Relaxed structures: In2AlGaAsSb3

In In2AlGaAsSb3, one Ga atom in 4 was replaced by Si or Cd. All runs used one cell of 32 atoms, in which the atoms and the lattice relaxed.

Si substituting for Ga in In2AlGaAsSb3 (Amm2), 1 in 4, relaxed in PBEsol (VASP):
{"group": "Imm2", "cell": {"a": 8.787, "b": 17.741, "c": 12.395}, "sites": [["Al", "2a", 0, 0, 0.0015], ["Al", "2b", 0, 0.5, 0.9967], ["Al", "4d", 0, 0.2493, 0.0014], ["As", "4d", 0, 0.1236, 0.39], ["As", "4d", 0, 0.3768, 0.3812], ["Ga", "2b", 0, 0.5, 0.4878], ["Ga", "4d", 0, 0.2532, 0.4908], ["In", "8e", 0.2384, 0.1234, 0.2557], ["In", "8e", 0.2423, 0.3742, 0.2527], ["Sb", "4c", 0.2436, 0, 0.6142], ["Sb", "4c", 0.2466, 0.5, 0.6164], ["Sb", "4d", 0, 0.1246, 0.8834], ["Sb", "4d", 0, 0.374, 0.883], ["Sb", "8e", 0.2482, 0.2517, 0.618], ["Si", "2a", 0, 0, 0.4874]]}

Cd substituting for Ga in In2AlGaAsSb3 (Amm2), 1 in 4, relaxed in PBEsol (VASP):
{"group": "Imm2", "cell": {"a": 8.832, "b": 17.547, "c": 12.545}, "sites": [["Al", "2a", 0, 0, 0.0012], ["Al", "2b", 0, 0.5, 0.0047], ["Al", "4d", 0, 0.2509, 0.0012], ["As", "4d", 0, 0.1313, 0.3772], ["As", "4d", 0, 0.3753, 0.3878], ["Cd", "2a", 0, 0, 0.4868], ["Ga", "2b", 0, 0.5, 0.4942], ["Ga", "4d", 0, 0.2498, 0.4886], ["In", "8e", 0.2368, 0.3756, 0.2573], ["In", "8e", 0.2403, 0.1278, 0.2529], ["Sb", "4c", 0.2481, 0.5, 0.1208], ["Sb", "4c", 0.2488, 0.5, 0.618], ["Sb", "4d", 0, 0.1255, 0.8822], ["Sb", "4d", 0, 0.3759, 0.8813], ["Sb", "8e", 0.2459, 0.2476, 0.6144]]}
